Relaxed structures: MgCd3HgTe5

In MgCd3HgTe5, one Te atom in 20 (next to 3 Cd and 1 Mg) was replaced by As or Bi. All runs used one cell of 40 atoms, in which the atoms and the lattice relaxed.

As substituting for Te (next to 3 Cd and 1 Mg) in MgCd3HgTe5 (R3m), 1 in 20, relaxed in r2SCAN:
{"group": "R3m", "cell": {"a": 9.205, "c": 56.535}, "sites": [["As", "3a", 0, 0, 0.8522], ["Cd", "3a", 0, 0, 0.2988], ["Cd", "3a", 0, 0, 0.5018], ["Cd", "3a", 0, 0, 0.6994], ["Cd", "9b", 0.0007, 0.5003, 0.6995], ["Cd", "9b", 0.0289, 0.5145, 0.5023], ["Cd", "9b", 0.1667, 0.3335, 0.6319], ["Hg", "3a", 0, 0, 0.1009], ["Hg", "9b", 0.1673, 0.3346, 0.4335], ["Mg", "3a", 0, 0, 0.8978], ["Mg", "9b", 0.1672, 0.3343, 0.2329], ["Te", "3a", 0, 0, 0.0505], ["Te", "3a", 0, 0, 0.2487], ["Te", "3a", 0, 0, 0.451], ["Te", "3a", 0, 0, 0.6494], ["Te", "9b", 0.0003, 0.5002, 0.6495], ["Te", "9b", 0.0009, 0.5004, 0.4515], ["Te", "9b", 0.0049, 0.5025, 0.85], ["Te", "9b", 0.1667, 0.3334, 0.3834], ["Te", "9b", 0.1673, 0.3345, 0.5819]]}

As substituting for Te (next to 3 Cd and 1 Mg) in MgCd3HgTe5 (R3m), 1 in 20, relaxed in PBEsol:
{"group": "R3m", "cell": {"a": 9.123, "c": 56.014}, "sites": [["As", "3a", 0, 0, 0.3518], ["Cd", "3a", 0, 0, 0.0017], ["Cd", "3a", 0, 0, 0.1995], ["Cd", "3a", 0, 0, 0.7989], ["Cd", "9b", 0.0006, 0.5003, 0.1996], ["Cd", "9b", 0.028, 0.514, 0.0021], ["Cd", "9b", 0.1667, 0.3333, 0.1321], ["Hg", "3a", 0, 0, 0.6008], ["Hg", "9b", 0.1672, 0.3345, 0.9336], ["Mg", "3a", 0, 0, 0.3977], ["Mg", "9b", 0.1673, 0.3345, 0.7329], ["Te", "3a", 0, 0, 0.1495], ["Te", "3a", 0, 0, 0.5505], ["Te", "3a", 0, 0, 0.749], ["Te", "3a", 0, 0, 0.951], ["Te", "9b", 0, 0.5, 0.5501], ["Te", "9b", 0.0002, 0.5001, 0.1496], ["Te", "9b", 0.0007, 0.5003, 0.9515], ["Te", "9b", 0.0053, 0.5027, 0.3497], ["Te", "9b", 0.1674, 0.3348, 0.0822]]}

Bi substituting for Te (next to 3 Cd and 1 Mg) in MgCd3HgTe5 (R3m), 1 in 20, spin-polarized, relaxed in r2SCAN:
{"group": "R3m", "cell": {"a": 9.24, "c": 56.995}, "sites": [["Bi", "3a", 0, 0, 0.1469], ["Cd", "3a", 0, 0, 0.2995], ["Cd", "3a", 0, 0, 0.4992], ["Cd", "3a", 0, 0, 0.7012], ["Cd", "9b", 0.0025, 0.5013, 0.3007], ["Cd", "9b", 0.168, 0.3359, 0.0336], ["Cd", "9b", 0.169, 0.3381, 0.8338], ["Hg", "3a", 0, 0, 0.902], ["Hg", "9b", 0.1669, 0.3339, 0.2332], ["Mg", "3a", 0, 0, 0.0968], ["Mg", "9b", 0.1667, 0.3334, 0.4332], ["Te", "3a", 0, 0, 0.3493], ["Te", "3a", 0, 0, 0.5492], ["Te", "3a", 0, 0, 0.7511], ["Te", "3a", 0, 0, 0.9515], ["Te", "9b", 0.0009, 0.5004, 0.3505], ["Te", "9b", 0.0031, 0.5015, 0.5501], ["Te", "9b", 0.1672, 0.3344, 0.2832], ["Te", "9b", 0.1675, 0.335, 0.4827], ["Te", "9b", 0.1687, 0.3374, 0.0834]]}

Bi substituting for Te (next to 3 Cd and 1 Mg) in MgCd3HgTe5 (R3m), 1 in 20, spin-polarized, relaxed in PBEsol:
{"group": "R3m", "cell": {"a": 9.156, "c": 56.468}, "sites": [["Bi", "3a", 0, 0, 0.8531], ["Cd", "3a", 0, 0, 0.299], ["Cd", "3a", 0, 0, 0.5007], ["Cd", "3a", 0, 0, 0.7006], ["Cd", "9b", 0.0028, 0.5014, 0.3], ["Cd", "9b", 0.0059, 0.5029, 0.4994], ["Cd", "9b", 0.1678, 0.3356, 0.0327], ["Hg", "3a", 0, 0, 0.0982], ["Hg", "9b", 0.0007, 0.5003, 0.1], ["Mg", "3a", 0, 0, 0.9034], ["Mg", "9b", 0.0002, 0.5001, 0.8999], ["Te", "3a", 0, 0, 0.0486], ["Te", "3a", 0, 0, 0.2491], ["Te", "3a", 0, 0, 0.4508], ["Te", "3a", 0, 0, 0.6509], ["Te", "9b", 0.0013, 0.5006, 0.0501], ["Te", "9b", 0.0022, 0.5011, 0.8501], ["Te", "9b", 0.0048, 0.5024, 0.2502], ["Te", "9b", 0.1671, 0.3341, 0.9829], ["Te", "9b", 0.1681, 0.3362, 0.7831]]}
